Relaxed structures: Y5Si3

In Y5Si3, one Si atom in 12 was replaced by Mn, Cu or Au. All runs used one cell of 32 atoms, in which the atoms and the lattice relaxed.

Mn substituting for Si in Y5Si3 (P63/mcm), 1 in 12, spin-polarized, relaxed in r2SCAN:
{"group": "Amm2", "cell": {"a": 12.775, "b": 14.76, "c": 8.45}, "sites": [["Mn", "2b", 0.5, 0, 0.5952], ["Si", "2a", 0, 0, 0.6075], ["Si", "4c", 0.2628, 0, 0.3994], ["Si", "4d", 0, 0.1966, 0.1988], ["Si", "4e", 0.5, 0.1948, 0.1925], ["Si", "8f", 0.2467, 0.1972, 0.8047], ["Y", "2a", 0, 0, 0.2435], ["Y", "2b", 0.5, 0, 0.2395], ["Y", "4c", 0.2528, 0, 0.7575], ["Y", "4d", 0, 0.1224, 0.8796], ["Y", "4e", 0.5, 0.1225, 0.8712], ["Y", "8f", 0.1246, 0.1645, 0.5022], ["Y", "8f", 0.2498, 0.1227, 0.1237], ["Y", "8f", 0.3755, 0.1728, 0.4986]]}

Mn substituting for Si in Y5Si3 (P63/mcm), 1 in 12, spin-polarized, relaxed in PBEsol:
{"group": "Amm2", "cell": {"a": 12.55, "b": 14.598, "c": 8.327}, "sites": [["Mn", "2b", 0.5, 0, 0.5955], ["Si", "2a", 0, 0, 0.6053], ["Si", "4c", 0.2625, 0, 0.3999], ["Si", "4d", 0, 0.1973, 0.1986], ["Si", "4e", 0.5, 0.1948, 0.1941], ["Si", "8f", 0.2455, 0.1977, 0.8039], ["Y", "2a", 0, 0, 0.2426], ["Y", "2b", 0.5, 0, 0.252], ["Y", "4c", 0.2524, 0, 0.7538], ["Y", "4d", 0, 0.1225, 0.8785], ["Y", "4e", 0.5, 0.1196, 0.8673], ["Y", "8f", 0.1247, 0.1648, 0.501], ["Y", "8f", 0.2508, 0.1224, 0.1232], ["Y", "8f", 0.3752, 0.1729, 0.5019]]}

Cu substituting for Si in Y5Si3 (P63/mcm), 1 in 12, relaxed in r2SCAN:
{"group": "Amm2", "cell": {"a": 12.834, "b": 14.686, "c": 8.424}, "sites": [["Cu", "2b", 0.5, 0, 0.6], ["Si", "2a", 0, 0, 0.6054], ["Si", "4c", 0.2527, 0, 0.3952], ["Si", "4d", 0, 0.1965, 0.1971], ["Si", "4e", 0.5, 0.1964, 0.1968], ["Si", "8f", 0.2482, 0.1971, 0.8035], ["Y", "2a", 0, 0, 0.2431], ["Y", "2b", 0.5, 0, 0.2503], ["Y", "4c", 0.2456, 0, 0.7532], ["Y", "4d", 0, 0.1223, 0.8776], ["Y", "4e", 0.5, 0.1211, 0.8761], ["Y", "8f", 0.1244, 0.1669, 0.4993], ["Y", "8f", 0.2494, 0.122, 0.1216], ["Y", "8f", 0.3744, 0.168, 0.5029]]}

Cu substituting for Si in Y5Si3 (P63/mcm), 1 in 12, relaxed in PBEsol:
{"group": "Amm2", "cell": {"a": 12.589, "b": 14.553, "c": 8.34}, "sites": [["Cu", "2b", 0.5, 0, 0.6004], ["Si", "2a", 0, 0, 0.6046], ["Si", "4c", 0.2523, 0, 0.3956], ["Si", "4d", 0, 0.1969, 0.1974], ["Si", "4e", 0.5, 0.1968, 0.1977], ["Si", "8f", 0.2484, 0.1974, 0.803], ["Y", "2a", 0, 0, 0.243], ["Y", "2b", 0.5, 0, 0.2496], ["Y", "4c", 0.2453, 0, 0.7529], ["Y", "4d", 0, 0.1223, 0.8774], ["Y", "4e", 0.5, 0.1216, 0.8769], ["Y", "8f", 0.1247, 0.167, 0.4993], ["Y", "8f", 0.2497, 0.1219, 0.1216], ["Y", "8f", 0.3739, 0.1686, 0.5027]]}

Au substituting for Si in Y5Si3 (P63/mcm), 1 in 12, relaxed in r2SCAN:
{"group": "Amm2", "cell": {"a": 12.84, "b": 14.721, "c": 8.44}, "sites": [["Au", "2b", 0.5, 0, 0.6019], ["Si", "2a", 0, 0, 0.6053], ["Si", "4c", 0.2516, 0, 0.3943], ["Si", "4d", 0, 0.1964, 0.1966], ["Si", "4e", 0.5, 0.1964, 0.1981], ["Si", "8f", 0.2477, 0.1969, 0.8037], ["Y", "2a", 0, 0, 0.2432], ["Y", "2b", 0.5, 0, 0.2483], ["Y", "4c", 0.247, 0, 0.7523], ["Y", "4d", 0, 0.1222, 0.8772], ["Y", "4e", 0.5, 0.1225, 0.8794], ["Y", "8f", 0.1241, 0.1665, 0.4992], ["Y", "8f", 0.2482, 0.1219, 0.1216], ["Y", "8f", 0.3738, 0.1695, 0.5019]]}

Au substituting for Si in Y5Si3 (P63/mcm), 1 in 12, relaxed in PBEsol:
{"group": "Amm2", "cell": {"a": 12.594, "b": 14.591, "c": 8.355}, "sites": [["Au", "2b", 0.5, 0, 0.602], ["Si", "2a", 0, 0, 0.6044], ["Si", "4c", 0.2519, 0, 0.395], ["Si", "4d", 0, 0.1968, 0.1969], ["Si", "4e", 0.5, 0.1968, 0.199], ["Si", "8f", 0.2475, 0.1973, 0.8032], ["Y", "2a", 0, 0, 0.2428], ["Y", "2b", 0.5, 0, 0.2471], ["Y", "4c", 0.2468, 0, 0.7522], ["Y", "4d", 0, 0.1224, 0.8769], ["Y", "4e", 0.5, 0.1229, 0.8798], ["Y", "8f", 0.1243, 0.1664, 0.4993], ["Y", "8f", 0.2486, 0.1219, 0.1216], ["Y", "8f", 0.3732, 0.1703, 0.5019]]}
